Relaxed structures: Ba3SrNb2O9

In Ba3SrNb2O9, one O atom in 18 (6-fold site) was replaced by H, Cl or As. All runs used one cell of 30 atoms, in which the atoms and the lattice relaxed.

Ba3SrNb2O9 (P-3m1), relaxed in HSE12s:
{"group": "P-3m1", "cell": {"a": 5.913, "c": 7.632}, "sites": [["Ba", "1a", 0, 0, 0], ["Ba", "2d", "1/3", "2/3", 0.293], ["Nb", "2d", "1/3", "2/3", 0.8321], ["O", "3e", 0, 0.5, 0], ["O", "6i", 0.1774, 0.3547, 0.7042], ["Sr", "1b", 0, 0, 0.5]]}

H substituting for O (6-fold site) in Ba3SrNb2O9 (P-3m1), 1 in 18, spin-polarized, relaxed in r2SCAN:
{"group": "C2/m", "cell": {"a": 10.405, "b": 5.985, "c": 15.012, "beta": 91.26}, "sites": [["Ba", "2a", 0, 0, 0], ["Ba", "2c", 0, 0, 0.5], ["Ba", "4i", 0.1572, 0.5, 0.1674], ["Ba", "4i", 0.1731, 0.5, 0.6493], ["H", "2b", 0, 0.5, 0], ["Nb", "4i", 0.1614, 0.5, 0.4169], ["Nb", "4i", 0.1735, 0.5, 0.9153], ["O", "2d", 0, 0.5, 0.5], ["O", "4e", 0.25, 0.25, 0], ["O", "4f", 0.25, 0.25, 0.5], ["O", "4i", 0.1901, 0, 0.1627], ["O", "4i", 0.1908, 0, 0.6598], ["O", "8j", 0.0681, 0.2746, 0.8603], ["O", "8j", 0.0806, 0.2664, 0.349], ["Sr", "4i", 0.0081, 0, 0.7509]]}

H substituting for O (6-fold site) in Ba3SrNb2O9 (P-3m1), 1 in 18, spin-polarized, relaxed in PBEsol:
{"group": "C2/m", "cell": {"a": 10.315, "b": 5.938, "c": 14.947, "beta": 91.47}, "sites": [["Ba", "2a", 0, 0, 0], ["Ba", "2c", 0, 0, 0.5], ["Ba", "4i", 0.1565, 0.5, 0.1659], ["Ba", "4i", 0.1738, 0.5, 0.6476], ["H", "2b", 0, 0.5, 0], ["Nb", "4i", 0.1603, 0.5, 0.4166], ["Nb", "4i", 0.1724, 0.5, 0.9154], ["O", "2d", 0, 0.5, 0.5], ["O", "4e", 0.25, 0.25, 0], ["O", "4f", 0.25, 0.25, 0.5], ["O", "4i", 0.1931, 0, 0.1651], ["O", "4i", 0.1931, 0, 0.6619], ["O", "8j", 0.0636, 0.2737, 0.8621], ["O", "8j", 0.077, 0.2643, 0.35], ["Sr", "4i", 0.0087, 0, 0.7513]]}

Cl substituting for O (6-fold site) in Ba3SrNb2O9 (P-3m1), 1 in 18, spin-polarized, relaxed in r2SCAN:
{"group": "C2/m", "cell": {"a": 10.821, "b": 5.969, "c": 15.025, "beta": 91.07}, "sites": [["Ba", "2a", 0, 0, 0], ["Ba", "2c", 0, 0, 0.5], ["Ba", "4i", 0.1698, 0.5, 0.1833], ["Ba", "4i", 0.1757, 0.5, 0.6511], ["Cl", "2b", 0, 0.5, 0], ["Nb", "4i", 0.1645, 0.5, 0.4196], ["Nb", "4i", 0.2037, 0.5, 0.9078], ["O", "2d", 0, 0.5, 0.5], ["O", "4e", 0.25, 0.25, 0], ["O", "4f", 0.25, 0.25, 0.5], ["O", "4i", 0.1428, 0, 0.1451], ["O", "4i", 0.1857, 0, 0.6501], ["O", "8j", 0.0933, 0.266, 0.3461], ["O", "8j", 0.1263, 0.2714, 0.8368], ["Sr", "4i", 0.0148, 0, 0.7455]]}

Cl substituting for O (6-fold site) in Ba3SrNb2O9 (P-3m1), 1 in 18, spin-polarized, relaxed in PBEsol:
{"group": "C2/m", "cell": {"a": 10.765, "b": 5.915, "c": 14.94, "beta": 90.88}, "sites": [["Ba", "2a", 0, 0, 0], ["Ba", "2c", 0, 0, 0.5], ["Ba", "4i", 0.1711, 0.5, 0.1847], ["Ba", "4i", 0.1789, 0.5, 0.6509], ["Cl", "2b", 0, 0.5, 0], ["Nb", "4i", 0.1646, 0.5, 0.4201], ["Nb", "4i", 0.204, 0.5, 0.9078], ["O", "2d", 0, 0.5, 0.5], ["O", "4e", 0.25, 0.25, 0], ["O", "4f", 0.25, 0.25, 0.5], ["O", "4i", 0.1407, 0, 0.1442], ["O", "4i", 0.1838, 0, 0.6492], ["O", "8j", 0.0956, 0.2641, 0.3452], ["O", "8j", 0.1285, 0.2694, 0.8359], ["Sr", "4i", 0.0146, 0, 0.7453]]}

As substituting for O (6-fold site) in Ba3SrNb2O9 (P-3m1), 1 in 18, spin-polarized, relaxed in r2SCAN:
{"group": "C2/m", "cell": {"a": 10.854, "b": 5.974, "c": 15.09, "beta": 91.27}, "sites": [["As", "2b", 0, 0.5, 0], ["Ba", "2a", 0, 0, 0], ["Ba", "2c", 0, 0, 0.5], ["Ba", "4i", 0.1675, 0.5, 0.1768], ["Ba", "4i", 0.1748, 0.5, 0.6541], ["Nb", "4i", 0.1669, 0.5, 0.4181], ["Nb", "4i", 0.2008, 0.5, 0.9053], ["O", "2d", 0, 0.5, 0.5], ["O", "4e", 0.25, 0.25, 0], ["O", "4f", 0.25, 0.25, 0.5], ["O", "4i", 0.1383, 0, 0.1416], ["O", "4i", 0.1826, 0, 0.6448], ["O", "8j", 0.0948, 0.2669, 0.3473], ["O", "8j", 0.1395, 0.2725, 0.8268], ["Sr", "4i", 0.0142, 0, 0.7471]]}

As substituting for O (6-fold site) in Ba3SrNb2O9 (P-3m1), 1 in 18, spin-polarized, relaxed in PBEsol:
{"group": "C2/m", "cell": {"a": 10.79, "b": 5.925, "c": 14.988, "beta": 91.07}, "sites": [["As", "2b", 0, 0.5, 0], ["Ba", "2a", 0, 0, 0], ["Ba", "2c", 0, 0, 0.5], ["Ba", "4i", 0.1673, 0.5, 0.177], ["Ba", "4i", 0.1789, 0.5, 0.6543], ["Nb", "4i", 0.1672, 0.5, 0.4184], ["Nb", "4i", 0.2018, 0.5, 0.9051], ["O", "2d", 0, 0.5, 0.5], ["O", "4e", 0.25, 0.25, 0], ["O", "4f", 0.25, 0.25, 0.5], ["O", "4i", 0.1356, 0, 0.1405], ["O", "4i", 0.1796, 0, 0.6431], ["O", "8j", 0.0978, 0.2644, 0.3461], ["O", "8j", 0.1419, 0.2711, 0.8254], ["Sr", "4i", 0.0148, 0, 0.7469]]}

As substituting for O (6-fold site) in Ba3SrNb2O9 (P-3m1), 1 in 18, spin-polarized, relaxed in HSE12s:
{"group": "C2/m", "cell": {"a": 10.818, "b": 5.928, "c": 14.998, "beta": 91.38}, "sites": [["As", "2b", 0, 0.5, 0], ["Ba", "2a", 0, 0, 0], ["Ba", "2c", 0, 0, 0.5], ["Ba", "4i", 0.1682, 0.5, 0.1765], ["Ba", "4i", 0.1761, 0.5, 0.6537], ["Nb", "4i", 0.1667, 0.5, 0.4179], ["Nb", "4i", 0.202, 0.5, 0.9054], ["O", "2d", 0, 0.5, 0.5], ["O", "4e", 0.25, 0.25, 0], ["O", "4f", 0.25, 0.25, 0.5], ["O", "4i", 0.1386, 0, 0.1415], ["O", "4i", 0.1843, 0, 0.6449], ["O", "8j", 0.0949, 0.2673, 0.348], ["O", "8j", 0.1405, 0.2732, 0.8275], ["Sr", "4i", 0.0149, 0, 0.7471]]}
